Relaxed structures: La4In2O

One point defect at a time was put into La4In2O: O vacancy; La vacancy (next to 2 O). The perfect cell has 35 atoms. Its lattice was held, and the atoms relaxed.

A neutral O vacancy in La4In2O (I4/mmm), 35-atom cell, relaxed in r2SCAN:
{"group": "I4/m", "cell": {"a": 11.019, "c": 17.461}, "sites": [["In", "4e", 0, 0, 0.37], ["In", "16i", 0.0998, 0.7007, 0.1382], ["La", "4c", 0, 0.5, 0], ["La", "4e", 0, 0, 0.1861], ["La", "8h", 0.0947, 0.1909, 0], ["La", "8h", 0.1025, 0.2031, 0.5], ["La", "16i", 0.1026, 0.6975, 0.3273], ["O", "8h", 0.1039, 0.6981, 0.5]]}

A neutral O vacancy in La4In2O (I4/mmm), 35-atom cell, relaxed in PBEsol:
{"group": "I4/m", "cell": {"a": 10.934, "c": 16.826}, "sites": [["In", "4e", 0, 0, 0.3709], ["In", "16i", 0.0997, 0.7013, 0.1391], ["La", "4c", 0, 0.5, 0], ["La", "4e", 0, 0, 0.1865], ["La", "8h", 0.0946, 0.1906, 0], ["La", "8h", 0.1019, 0.2042, 0.5], ["La", "16i", 0.103, 0.6972, 0.3321], ["O", "8h", 0.1055, 0.6976, 0.5]]}

A neutral La vacancy (next to 2 O) in La4In2O (I4/mmm), 35-atom cell, relaxed in r2SCAN:
{"group": "C2/m", "cell": {"a": 15.584, "b": 17.461, "c": 11.019, "beta": 135.0}, "sites": [["In", "4h", 0, 0.1365, 0.5], ["In", "8j", 0.106, 0.3647, 0.3064], ["In", "8j", 0.2081, 0.143, 0.1076], ["La", "2b", 0, 0.5, 0], ["La", "4h", 0, 0.3271, 0.5], ["La", "4i", 0.0881, 0.5, 0.7864], ["La", "4i", 0.0977, 0, 0.8315], ["La", "4i", 0.1949, 0, 0.6087], ["La", "4i", 0.2258, 0.5, 0.6343], ["La", "8j", 0.0963, 0.1767, 0.2934], ["La", "8j", 0.201, 0.3293, 0.0998], ["O", "2d", 0, 0.5, 0.5], ["O", "4i", 0.1065, 0, 0.3228], ["O", "4i", 0.202, 0.5, 0.0917]]}

A neutral La vacancy (next to 2 O) in La4In2O (I4/mmm), 35-atom cell, relaxed in PBEsol:
{"group": "C2/m", "cell": {"a": 15.464, "b": 16.826, "c": 10.934, "beta": 135.0}, "sites": [["In", "4h", 0, 0.1363, 0.5], ["In", "8j", 0.1063, 0.3626, 0.309], ["In", "8j", 0.2079, 0.1423, 0.1046], ["La", "2b", 0, 0.5, 0], ["La", "4h", 0, 0.3303, 0.5], ["La", "4i", 0.09, 0.5, 0.7897], ["La", "4i", 0.0979, 0, 0.8219], ["La", "4i", 0.1985, 0, 0.6073], ["La", "4i", 0.22, 0.5, 0.6297], ["La", "8j", 0.0952, 0.1694, 0.2899], ["La", "8j", 0.1989, 0.3328, 0.101], ["O", "2d", 0, 0.5, 0.5], ["O", "4i", 0.1049, 0, 0.3152], ["O", "4i", 0.2018, 0.5, 0.0939]]}
